Tetragonal Gd2Pt2Cd from first principles

The starting structure is that of Ho2Cu2Cd (P4/mbm), with Ho replaced by Gd, and Cu replaced by Pt.

Method
VASP relaxed the atoms and the lattice in PBE+U, with PBE PAW potentials (Cd, Gd, Pt), a 520 eV cutoff, Gaussian smearing of 0.1 eV, U = 6 eV on Gd f and 4×4×7 k-points along the computed cell's own vectors. The spins are collinear and spin–orbit coupling is left out, so no moment has an orbital part. An atom's moment is the part within a sphere round it, so the atoms' moments needn't add up to the cell's. In a test, a search of spin orders like the one below ended with antiparallel spins for three in four known antiferromagnets, and with parallel ones for seven in eight ferromagnets.

Computing times, on virtual CPUs of a shared server
Method | k-points | Work | Runs | Total CPU time
PBE+U (VASP) | 4×4×7 | 1 cell of 10 atoms, relaxed | 8 | 51 h
A total includes any relaxation, mostly from another method's geometry, and further runs for band edges, spin states, other properties or references, whose cells and meshes can differ.

The PBE+U formation energy is against the pure elements, each relaxed by the same method, and has no fitted corrections. In a test on known compounds, such values lay typically 0.05 eV per atom from measured enthalpies, and over 0.18 in one case of ten. It doesn't show whether the crystal is stable against other compounds.

Structure
The crystal is tetragonal, P4/mbm (No. 127), with a = 7.841 Å, c = 3.746 Å. These and the sites are of the conventional cell, and the computed one has 10 atoms.

Element | Site | Position | Spin moment in PBE+U (μB)
Cd | 2a | 0, 0, 0 | 0.02
Gd | 4h | 0.1691, 0.3309, 1/2 | 6.95
Pt | 4g | 0.3696, 0.1304, 0 | 0.00

Results
Property | Method and value
Net spin moment of the 10-atom cell | PBE+U gives 29.60 μB
Formation energy | PBE+U gives −0.968 eV/atom
Volume | PBE+U gives 23.03 Å³ per atom

In PBE+U the state given has parallel spins, and no gap or one of under 0.1 eV. Its spins started with sizes of 7 μB on Gd. The crystal was first relaxed from a start with parallel spins, and two other patterns of signs were then tried at that geometry. The first state is the one given. The nearest other had antiparallel spins that cancel, and lay 11 meV per atom of Gd above it. An order that wasn't tried may lie lower. The relaxation kept the symmetry of the atoms and their starting spins. Any distortions of under 0.02 Å were then averaged out.